Relaxed structures: CuGaSe2

In CuGaSe2, one Cu atom in 8 was replaced by Mg, Ni or Ag. All runs used one cell of 32 atoms, in which the atoms and the lattice relaxed.

Mg substituting for Cu in CuGaSe2 (I-42d), 1 in 8, relaxed in PBE (GPAW):
{"group": "I-4", "cell": {"a": 8.11, "c": 22.802}, "sites": [["Cu", "2a", 0, 0, 0], ["Cu", "2c", 0, 0.5, 0.25], ["Cu", "2d", 0, 0.5, 0.75], ["Cu", "8g", 0.2455, 0.7494, 0.8738], ["Ga", "4e", 0, 0, 0.2506], ["Ga", "4f", 0, 0.5, 0.5031], ["Ga", "8g", 0.2437, 0.2486, 0.8722], ["Mg", "2b", 0, 0, 0.5], ["Se", "8g", 0.0021, 0.7409, 0.4338], ["Se", "8g", 0.004, 0.7571, 0.937], ["Se", "8g", 0.0047, 0.2538, 0.6881], ["Se", "8g", 0.0055, 0.2524, 0.1887]]}

Ni substituting for Cu in CuGaSe2 (I-42d), 1 in 8, spin-polarized, relaxed in PBE (GPAW):
{"group": "I-4", "cell": {"a": 8.032, "c": 22.571}, "sites": [["Cu", "2a", 0, 0, 0], ["Cu", "2c", 0, 0.5, 0.25], ["Cu", "2d", 0, 0.5, 0.75], ["Cu", "8g", 0.2482, 0.7509, 0.3756], ["Ga", "4e", 0, 0, 0.2493], ["Ga", "4f", 0, 0.5, 0.5001], ["Ga", "8g", 0.2483, 0.2489, 0.3754], ["Ni", "2b", 0, 0, 0.5], ["Se", "8g", 0.0028, 0.7532, 0.9374], ["Se", "8g", 0.0035, 0.2544, 0.1869], ["Se", "8g", 0.0035, 0.2527, 0.6877], ["Se", "8g", 0.0042, 0.7592, 0.4393]]}

Ag substituting for Cu in CuGaSe2 (I-42d), 1 in 8, relaxed in PBE (GPAW):
{"group": "I-4", "cell": {"a": 8.103, "c": 22.612}, "sites": [["Ag", "2b", 0, 0, 0.5], ["Cu", "2a", 0, 0, 0], ["Cu", "2c", 0, 0.5, 0.25], ["Cu", "2d", 0, 0.5, 0.75], ["Cu", "8g", 0.2432, 0.7517, 0.8732], ["Ga", "4e", 0, 0, 0.2521], ["Ga", "4f", 0, 0.5, 0.0008], ["Ga", "8g", 0.2468, 0.753, 0.126], ["Se", "8g", 0.0018, 0.2546, 0.687], ["Se", "8g", 0.0024, 0.7528, 0.938], ["Se", "8g", 0.0031, 0.2499, 0.1894], ["Se", "8g", 0.0043, 0.7397, 0.4324]]}
